Tetragonal SrPt2GeAl from first principles

This crystal was modelled from SrPt2GaAl (I-4m2) by replacing Ga by Ge.

The geometry is from r2SCAN (our DFT code, 500 eV cutoff) under symmetry constraints. Values from the hybrid HSE06 (our DFT code) follow a separate relaxation.

Computing times, on virtual CPUs of a shared AMD EPYC server
Method | k-points | One run
r2SCAN (our DFT code) | 9×9×9 | 55 s on 1 CPU
LAK (VASP) | 9×9×9 | not given
MS0 (VASP) | 9×9×9 | not given
HSE06 (our DFT code) | 7×7×7 | 56 s on 4 CPUs
HSE03 (our DFT code) | 7×7×7 | 57 s on 4 CPUs
One run is the wall time to compute the 5-atom cell from scratch, at fixed geometry with those k-points, plus any analysis of its bands, orbitals and charges, which differs between methods.

The plasma energy is the unscreened one, from the bands' slopes on the Fermi surface, which was sampled on a fine grid of its own, and not on the k-mesh. It is not the plasmon's energy, which is shifted by transitions between bands. Among metals that have been measured, Drude fits to optical data mostly come within 10% of such values for simple and noble metals. They are up to about 40% lower for transition metals and their compounds, and lower still for strongly correlated ones. The mean over directions is a root mean square, and can be far from the value in any one direction: here the values in the basal plane and along c differ by a factor of up to 1.9. Spin-orbit coupling can matter with Pt: in tests on metals with 5d elements, it lowered the plasma energy by 5% typically and 17% at most. The resistivity is only the part that phonons cause in a perfect, ordered crystal, by the Boltzmann equation with harmonic phonons and no thermal expansion. In tests, half of 74 compounds measured 1.1 to 2 times r2SCAN's value, or 1.2 to 2.1 times PBEsol's, in part from their defects. A quarter measured more, carbides often several times as much, and a few about a third less than was computed. Spin-orbit coupling is left out, and can matter with Pt: in tests with Ta, W, Re, Ir and Pt, leaving it out put the resistivity 4 to 36% low. The mean over directions is the inverse of the mean conductivity, and is near a polycrystal's value. HSE06 tends to make a metal's bands too wide and its moments too large, so a GGA is often nearer to measurement.

{"space_group": "I-4m2 (No. 119)", "abc_angstrom": [4.3, 4.3, 10.797], "angles": [90, 90, 90], "sites": [["Al", "2c", 0, 0.5, 0.25], ["Ge", "2d", 0.5, 0, 0.25], ["Sr", "2a", 0, 0, 0], ["Pt", "4e", 0, 0, 0.3708]]}

At 0 K, r2SCAN finds no imaginary vibration in a supercell of 135 atoms.

Formation energy (eV/atom): r2SCAN gives −0.922, HSE06 gives −0.929
Volume per atom (Å³): r2SCAN gives 19.97, HSE06 gives 19.99
Resistivity from phonons at 300 K (mean over directions), in μΩ cm: r2SCAN gives 18.3
Drude plasma energy (mean over directions), in eV: r2SCAN gives 5.52

It has no band gap in r2SCAN. It has none in HSE06 or HSE03 either.